Relaxed structures: GaAlP2

In GaAlP2, one Al atom in 9 (site 2 of 3) was replaced by In, Hg or Pb. All runs used one cell of 36 atoms, in which the atoms and the lattice relaxed.

In substituting for Al (site 2 of 3) in GaAlP2 (C2), 1 in 9, relaxed in r2SCAN:
36
Lattice="-5.489 0 -5.4919 2.7421 8.2337 -5.4894 2.7421 -8.2337 -5.4894" pbc="T T T"
Al -0.026 -2.747 -13.699
P -1.434 4.04 -12.424
P -1.392 -1.373 -12.335
P 1.365 1.389 -12.336
Al -0.003 0.002 -10.98
Ga 2.753 2.733 -10.971
P -1.375 -4.121 -9.611
P 1.386 -1.373 -9.626
P -1.372 1.389 -9.625
P 4.112 1.356 -9.619
P 1.428 4.04 -9.537
P -1.452 6.944 -9.52
Ga -2.744 -5.516 -8.26
Al 0.02 -2.747 -8.262
Ga -2.745 0.034 -8.263
Ga -0.003 -8.2 -8.208
Ga 2.741 -5.487 -8.235
Ga 2.741 0 -8.235
Ga -0.005 2.718 -8.211
Al 2.741 5.484 -8.235
P -1.296 -1.29 -6.951
P 1.366 -4.117 -6.859
P -4.117 1.374 -6.867
P 1.371 1.356 -6.85
P -1.373 4.113 -6.86
P 1.373 6.859 -6.872
Al 2.73 -8.226 -5.498
In -2.745 -2.735 -5.491
Al 2.732 -2.748 -5.48
Al 0.011 0.008 -5.482
Ga -2.745 2.741 -5.491
Ga 2.729 2.733 -5.498
Al 0.009 5.485 -5.5
P 1.367 -1.375 -4.108
P -1.374 1.374 -4.115
P 1.374 4.117 -4.121

In substituting for Al (site 2 of 3) in GaAlP2 (C2), 1 in 9, relaxed in PBEsol:
36
Lattice="-5.4774 0 -5.4807 2.7355 8.2162 -5.4775 2.7355 -8.2162 -5.4775" pbc="T T T"
Al -0.027 -2.743 -13.67
P -1.43 4.031 -12.395
P -1.392 -1.368 -12.311
P 1.362 1.387 -12.311
Al -0.004 0.001 -10.957
Ga 2.746 2.727 -10.947
P -1.373 -4.115 -9.592
P 1.384 -1.368 -9.603
P -1.37 1.387 -9.604
P 4.101 1.354 -9.596
P 1.421 4.031 -9.519
P -1.447 6.929 -9.499
Ga -0.003 -8.18 -8.191
Ga -2.738 -5.504 -8.243
Ga 2.734 -5.475 -8.217
Al 0.019 -2.743 -8.244
Ga -2.74 0.036 -8.246
Ga 2.734 0.001 -8.217
Ga -0.006 2.712 -8.194
Al 2.734 5.473 -8.217
P -1.297 -1.287 -6.937
P -4.107 1.373 -6.854
P 1.367 6.846 -6.859
P 1.362 -4.111 -6.844
P 1.368 1.354 -6.837
P -1.371 4.101 -6.845
Al 2.724 -8.209 -5.488
In -2.74 -2.727 -5.48
Al 2.725 -2.743 -5.468
Al 0.01 0.007 -5.469
Ga -2.74 2.734 -5.48
Ga 2.723 2.727 -5.486
Al 0.008 5.473 -5.488
P 1.366 -1.37 -4.097
P -1.372 1.373 -4.106
P 1.371 4.105 -4.113

Hg substituting for Al (site 2 of 3) in GaAlP2 (C2), 1 in 9, relaxed in r2SCAN:
36
Lattice="-5.4478 0 -5.461 2.7497 8.2641 -5.4867 2.7497 -8.2641 -5.4867" pbc="T T T"
Al 0.029 -2.747 -13.675
P -1.387 4.038 -12.399
P -1.348 -1.384 -12.299
P 1.4 1.398 -12.31
Al 0.034 0.003 -10.956
Ga 2.778 2.75 -10.953
P -1.337 -4.14 -9.585
P 1.416 -1.384 -9.614
P 4.13 1.35 -9.615
P -1.331 1.398 -9.603
P 1.455 4.038 -9.513
P -1.411 6.962 -9.488
Ga 0.011 -8.229 -8.197
Ga -2.708 -5.534 -8.236
Ga 2.758 -5.506 -8.226
Al 0.04 -2.747 -8.238
Ga -2.692 0.035 -8.229
Ga 2.758 -0.003 -8.226
Ga 0.027 2.731 -8.19
P -1.27 -1.302 -6.938
P 1.386 6.891 -6.858
P 1.381 -4.135 -6.849
P 1.387 1.35 -6.837
P -4.073 1.376 -6.839
P -1.344 4.124 -6.841
Al 2.736 -2.76 -5.475
Hg -2.715 -2.718 -5.47
Al -5.443 -0.001 -5.465
Al 0.012 -0.001 -5.475
Ga -2.715 2.753 -5.47
Ga 2.739 2.75 -5.499
Al 0.031 5.504 -5.49
P 1.381 -1.373 -4.107
P -1.357 1.376 -4.1
P 1.386 4.129 -4.116
Al 0.009 -2.726 -2.739

Hg substituting for Al (site 2 of 3) in GaAlP2 (C2), 1 in 9, relaxed in PBEsol:
36
Lattice="-5.4322 0 -5.4488 2.7424 8.2462 -5.475 2.7424 -8.2462 -5.475" pbc="T T T"
Al 0.031 -2.742 -13.645
P -1.372 4.035 -12.365
P -1.345 -1.38 -12.274
P 1.397 1.397 -12.283
Al 0.035 0.003 -10.933
Ga 2.769 2.746 -10.926
P -1.333 -4.135 -9.565
P 1.415 -1.38 -9.591
P 4.118 1.347 -9.593
P -1.327 1.397 -9.582
P 1.442 4.035 -9.501
P -1.397 6.942 -9.471
Ga 0.011 -8.208 -8.178
Ga -2.701 -5.521 -8.218
Ga 2.751 -5.494 -8.208
Al 0.04 -2.742 -8.22
Ga -2.684 0.038 -8.212
Ga 2.751 -0.001 -8.208
Ga 0.029 2.726 -8.173
P -1.276 -1.305 -6.919
P 1.377 -4.13 -6.833
P 1.384 1.347 -6.823
P -4.06 1.374 -6.826
P -1.34 4.111 -6.825
P 1.381 6.877 -6.846
Al 2.728 -2.755 -5.463
Hg -2.707 -2.712 -5.458
Al -5.425 -0.003 -5.453
Al 0.011 -0.003 -5.462
Ga -2.707 2.746 -5.458
Ga 2.734 2.746 -5.49
Al 0.032 5.491 -5.478
P 1.379 -1.369 -4.096
P -1.354 1.374 -4.089
P 1.383 4.116 -4.108
Al 0.009 -2.723 -2.733

Pb substituting for Al (site 2 of 3) in GaAlP2 (C2), 1 in 9, relaxed in r2SCAN:
36
Lattice="-5.5035 0 -5.5142 2.7481 8.2657 -5.5106 2.7481 -8.2657 -5.5106" pbc="T T T"
Al -0.041 -2.754 -13.734
P -1.536 3.978 -12.578
P -1.408 -1.379 -12.368
P 1.359 1.413 -12.375
Al -0.005 0.003 -11.024
Ga 2.776 2.735 -11.009
Pb -0.005 5.469 -11.024
P 1.399 -1.379 -9.679
P 4.124 1.334 -9.675
P -1.369 1.413 -9.672
P -1.384 -4.137 -9.649
P 1.527 3.978 -9.47
P -1.515 7.039 -9.486
Ga -2.755 -5.561 -8.323
Ga 2.747 -5.5 -8.266
Al 0.031 -2.754 -8.313
Ga 2.747 -0.008 -8.266
Ga -2.751 0.061 -8.314
Ga -0.007 -8.204 -8.222
Ga -0.003 2.704 -8.213
P -1.243 -1.226 -7.051
P 1.364 -4.126 -6.886
P 1.37 1.334 -6.858
P -4.125 1.385 -6.898
P -1.374 4.129 -6.888
P 1.375 6.896 -6.901
Al 2.73 -2.759 -5.494
Al 0.007 0.008 -5.493
Ga 2.718 2.735 -5.524
Ga -2.753 2.756 -5.513
Al 0.016 5.507 -5.529
P 1.371 -1.369 -4.121
P -1.38 1.385 -4.128
P 1.381 4.139 -4.136
Al -0.001 -2.721 -2.756
Al -0.009 0.008 -0.019

Pb substituting for Al (site 2 of 3) in GaAlP2 (C2), 1 in 9, relaxed in PBEsol:
36
Lattice="-5.5008 0 -5.4981 2.7372 8.2269 -5.4849 2.7372 -8.2269 -5.4849" pbc="T T T"
Al -0.05 -2.745 -13.689
P -1.576 3.964 -12.545
P -1.412 -1.366 -12.333
P 1.339 1.409 -12.326
Ga -0.018 -5.477 -10.979
Al -0.018 0.001 -10.979
Pb -0.018 5.369 -10.979
P -1.392 -4.113 -9.612
P 1.377 -1.366 -9.624
P 4.116 1.323 -9.622
P -1.374 1.409 -9.631
P -1.481 6.973 -9.49
P 1.541 3.964 -9.412
Ga -2.755 -5.529 -8.297
Al 0.015 -2.745 -8.268
Ga -2.757 0.068 -8.272
Ga -0.016 -8.159 -8.201
Ga 2.733 -5.468 -8.23
Ga 2.733 -0.008 -8.23
Ga -0.017 2.697 -8.175
P -1.292 -1.254 -6.982
P 1.357 -4.107 -6.853
P -4.125 1.392 -6.875
P -1.381 4.114 -6.86
P 1.345 6.881 -6.866
P 1.35 1.323 -6.838
Ga 0.038 -5.517 -5.483
Al 2.728 -2.743 -5.475
Al -0.012 0.004 -5.461
Ga 2.69 2.71 -5.491
Al 0.001 5.483 -5.499
P 1.384 -1.346 -4.108
P -1.385 1.392 -4.112
P 1.371 4.12 -4.121
Al -0.004 -2.658 -2.745
Al 0.003 0.004 -0.029
